Relaxed structures: Ag2HgSiSe2Te2

A uniaxial stress strained Ag2HgSiSe2Te2 along [001]. Positive strain is tensile. Indices refer to the conventional cell of the ordered crystal (Pm). The atoms and the rest of the lattice relaxed, so that the only stress is the imposed one.

Ag2HgSiSe2Te2 (Pm), -1.2% uniaxial strain along [001], relaxed in r2SCAN (VASP):
{"group": "Pm", "cell": {"a": 7.422, "b": 8.692, "c": 7.453, "beta": 108.93}, "sites": [["Ag", "2c", 0.2049, 0.2368, 0.2213], ["Ag", "2c", 0.7411, 0.2768, 0.7688], ["Hg", "1a", 0.2663, 0, 0.7628], ["Hg", "1b", 0.7541, 0.5, 0.2966], ["Se", "1a", 0.0822, 0, 0.373], ["Se", "1b", 0.5749, 0.5, 0.8908], ["Se", "2c", 0.1193, 0.2812, 0.8566], ["Si", "1a", 0.757, 0, 0.2776], ["Si", "1b", 0.2503, 0.5, 0.773], ["Te", "1a", 0.665, 0, 0.9185], ["Te", "1b", 0.1535, 0.5, 0.4109], ["Te", "2c", 0.6013, 0.2242, 0.3832]]}

Ag2HgSiSe2Te2 (Pm), -1.2% uniaxial strain along [001], relaxed in PBEsol (GPAW):
{"group": "Pm", "cell": {"a": 7.31, "b": 8.649, "c": 7.344, "beta": 108.26}, "sites": [["Ag", "2c", 0.2094, 0.2384, 0.2275], ["Ag", "2c", 0.7419, 0.2719, 0.7685], ["Hg", "1a", 0.2591, 0, 0.7616], ["Hg", "1b", 0.7482, 0.5, 0.2842], ["Se", "1a", 0.0879, 0, 0.3713], ["Se", "1b", 0.5813, 0.5, 0.8866], ["Se", "2c", 0.1181, 0.2783, 0.8625], ["Si", "1a", 0.7568, 0, 0.2765], ["Si", "1b", 0.2494, 0.5, 0.7738], ["Te", "1a", 0.6614, 0, 0.9137], ["Te", "1b", 0.1514, 0.5, 0.4084], ["Te", "2c", 0.6011, 0.2263, 0.3852]]}

Ag2HgSiSe2Te2 (Pm), -2.4% uniaxial strain along [001], relaxed in r2SCAN (VASP):
{"group": "Pm", "cell": {"a": 7.362, "b": 8.746, "c": 7.41, "beta": 108.21}, "sites": [["Ag", "2c", 0.2286, 0.2772, 0.2571], ["Ag", "2c", 0.7772, 0.2361, 0.7942], ["Hg", "1a", 0.2369, 0, 0.7319], ["Hg", "1b", 0.7025, 0.5, 0.2464], ["Se", "1a", 0.6278, 0, 0.919], ["Se", "1b", 0.1104, 0.5, 0.4266], ["Se", "2c", 0.1444, 0.2813, 0.8807], ["Si", "1a", 0.7219, 0, 0.2436], ["Si", "1b", 0.2276, 0.5, 0.7504], ["Te", "1a", 0.0836, 0, 0.3345], ["Te", "1b", 0.5924, 0.5, 0.8479], ["Te", "2c", 0.6166, 0.2241, 0.3995]]}

Ag2HgSiSe2Te2 (Pm), -2.4% uniaxial strain along [001], relaxed in PBEsol (GPAW):
{"group": "Pm", "cell": {"a": 7.255, "b": 8.702, "c": 7.292, "beta": 107.45}, "sites": [["Ag", "2c", 0.2301, 0.2727, 0.2576], ["Ag", "2c", 0.7723, 0.2376, 0.7907], ["Hg", "1a", 0.2366, 0, 0.7381], ["Hg", "1b", 0.7125, 0.5, 0.2507], ["Se", "1a", 0.6286, 0, 0.9126], ["Se", "1b", 0.1132, 0.5, 0.4199], ["Se", "2c", 0.1395, 0.2784, 0.8826], ["Si", "1a", 0.7226, 0, 0.243], ["Si", "1b", 0.2266, 0.5, 0.7507], ["Te", "1a", 0.0878, 0, 0.3372], ["Te", "1b", 0.5945, 0.5, 0.8486], ["Te", "2c", 0.6152, 0.2261, 0.4003]]}

Ag2HgSiSe2Te2 (Pm), -3.6% uniaxial strain along [001], relaxed in r2SCAN (VASP):
{"group": "Pm", "cell": {"a": 7.272, "b": 8.8, "c": 7.393, "beta": 107.4}, "sites": [["Ag", "2c", 0.2267, 0.278, 0.2562], ["Ag", "2c", 0.7766, 0.2352, 0.794], ["Hg", "1a", 0.2358, 0, 0.7294], ["Hg", "1b", 0.6996, 0.5, 0.2455], ["Se", "1a", 0.6279, 0, 0.9199], ["Se", "1b", 0.1105, 0.5, 0.4282], ["Se", "2c", 0.1462, 0.2815, 0.8813], ["Si", "1a", 0.7211, 0, 0.2438], ["Si", "1b", 0.2281, 0.5, 0.7508], ["Te", "1a", 0.0854, 0, 0.3332], ["Te", "1b", 0.5956, 0.5, 0.8481], ["Te", "2c", 0.6168, 0.224, 0.4007]]}

Ag2HgSiSe2Te2 (Pm), -3.6% uniaxial strain along [001], relaxed in PBEsol (GPAW):
{"group": "Pm", "cell": {"a": 7.166, "b": 8.757, "c": 7.271, "beta": 106.57}, "sites": [["Ag", "2c", 0.229, 0.2737, 0.2575], ["Ag", "2c", 0.7725, 0.2367, 0.7912], ["Hg", "1a", 0.2346, 0, 0.7351], ["Hg", "1b", 0.7082, 0.5, 0.249], ["Se", "1a", 0.6283, 0, 0.9131], ["Se", "1b", 0.1123, 0.5, 0.4211], ["Se", "2c", 0.1417, 0.2785, 0.8834], ["Si", "1a", 0.7218, 0, 0.2429], ["Si", "1b", 0.2268, 0.5, 0.7506], ["Te", "1a", 0.0894, 0, 0.3353], ["Te", "1b", 0.5973, 0.5, 0.848], ["Te", "2c", 0.6159, 0.226, 0.4019]]}

Ag2HgSiSe2Te2 (Pm), -3.6% uniaxial strain along [001], other dimensions held, relaxed in r2SCAN (VASP):
{"group": "Pm", "cell": {"a": 7.273, "b": 8.64, "c": 7.405, "beta": 108.98}, "sites": [["Ag", "2c", 0.2282, 0.2821, 0.2584], ["Ag", "2c", 0.7843, 0.2317, 0.8018], ["Hg", "1a", 0.2274, 0, 0.7221], ["Hg", "1b", 0.6886, 0.5, 0.2393], ["Se", "1a", 0.6212, 0, 0.9175], ["Se", "1b", 0.102, 0.5, 0.4257], ["Se", "2c", 0.153, 0.2797, 0.8834], ["Si", "1a", 0.7181, 0, 0.242], ["Si", "1b", 0.2293, 0.5, 0.7484], ["Te", "1a", 0.0827, 0, 0.3272], ["Te", "1b", 0.5977, 0.5, 0.845], ["Te", "2c", 0.6193, 0.2242, 0.4045]]}

Ag2HgSiSe2Te2 (Pm), -3.6% uniaxial strain along [001], other dimensions held, relaxed in PBEsol (GPAW):
{"group": "Pm", "cell": {"a": 7.165, "b": 8.592, "c": 7.295, "beta": 108.32}, "sites": [["Ag", "2c", 0.231, 0.2784, 0.2622], ["Ag", "2c", 0.7823, 0.2329, 0.7998], ["Hg", "1a", 0.224, 0, 0.7255], ["Hg", "1b", 0.6923, 0.5, 0.2393], ["Se", "1a", 0.6205, 0, 0.9099], ["Se", "1b", 0.1007, 0.5, 0.4191], ["Se", "2c", 0.1514, 0.277, 0.8876], ["Si", "1a", 0.7175, 0, 0.2399], ["Si", "1b", 0.2275, 0.5, 0.7478], ["Te", "1a", 0.086, 0, 0.3275], ["Te", "1b", 0.5993, 0.5, 0.8423], ["Te", "2c", 0.6197, 0.226, 0.4066]]}
